Relaxed structures: Cs3RbBr2I2

In Cs3RbBr2I2, one I atom in 8 was replaced by S, Se or Te. All runs used one cell of 32 atoms, in which the atoms and the lattice relaxed.

S substituting for I in Cs3RbBr2I2 (R-3m), 1 in 8, spin-polarized, relaxed in PBEsol:
{"group": "R3m", "cell": {"a": 10.245, "c": 51.055}, "sites": [["Br", "3a", 0, 0, 0.1287], ["Br", "3a", 0, 0, 0.8691], ["Br", "9b", 0.0008, 0.5004, 0.1308], ["Br", "9b", 0.1667, 0.3334, 0.2023], ["Cs", "3a", 0, 0, 0.2421], ["Cs", "3a", 0, 0, 0.758], ["Cs", "3a", 0, 0, 0.9997], ["Cs", "9b", 0.0025, 0.5013, 0.2428], ["Cs", "9b", 0.0141, 0.507, 0.0017], ["Cs", "9b", 0.173, 0.3461, 0.0895], ["I", "3a", 0, 0, 0.6239], ["I", "9b", 0.0002, 0.5001, 0.3789], ["I", "9b", 0.1672, 0.3344, 0.9546], ["Rb", "3a", 0, 0, 0.5001], ["Rb", "9b", 0.1677, 0.3354, 0.8328], ["S", "3a", 0, 0, 0.3788]]}

Se substituting for I in Cs3RbBr2I2 (R-3m), 1 in 8, spin-polarized, relaxed in PBEsol:
{"group": "R3m", "cell": {"a": 10.255, "c": 51.252}, "sites": [["Br", "3a", 0, 0, 0.3691], ["Br", "3a", 0, 0, 0.6296], ["Br", "9b", 0, 0.5, 0.369], ["Br", "9b", 0.0001, 0.5, 0.631], ["Cs", "3a", 0, 0, 0.2579], ["Cs", "3a", 0, 0, 0.4998], ["Cs", "3a", 0, 0, 0.7422], ["Cs", "9b", 0.0016, 0.5008, 0.7425], ["Cs", "9b", 0.0086, 0.5043, 0.5008], ["Cs", "9b", 0.1706, 0.3412, 0.5903], ["I", "3a", 0, 0, 0.1227], ["I", "9b", 0.0001, 0.5001, 0.8789], ["I", "9b", 0.1667, 0.3334, 0.4544], ["Rb", "3a", 0, 0, 0], ["Rb", "9b", 0.1672, 0.3345, 0.3331], ["Se", "3a", 0, 0, 0.8789]]}

Te substituting for I in Cs3RbBr2I2 (R-3m), 1 in 8, spin-polarized, relaxed in PBEsol:
{"group": "R3m", "cell": {"a": 10.272, "c": 51.581}, "sites": [["Br", "3a", 0, 0, 0.1314], ["Br", "3a", 0, 0, 0.869], ["Br", "9b", 0, 0.5, 0.869], ["Br", "9b", 0.1673, 0.3345, 0.4646], ["Cs", "3a", 0, 0, 0.0001], ["Cs", "3a", 0, 0, 0.2423], ["Cs", "3a", 0, 0, 0.7577], ["Cs", "9b", 0.0006, 0.5003, 0.7584], ["Cs", "9b", 0.1668, 0.3336, 0.5754], ["Cs", "9b", 0.1671, 0.3341, 0.3326], ["I", "3a", 0, 0, 0.6207], ["I", "9b", 0.0001, 0.5, 0.3789], ["I", "9b", 0.0015, 0.5007, 0.6208], ["Rb", "3a", 0, 0, 0.5], ["Rb", "9b", 0.0004, 0.5002, 0.5002], ["Te", "3a", 0, 0, 0.3788]]}
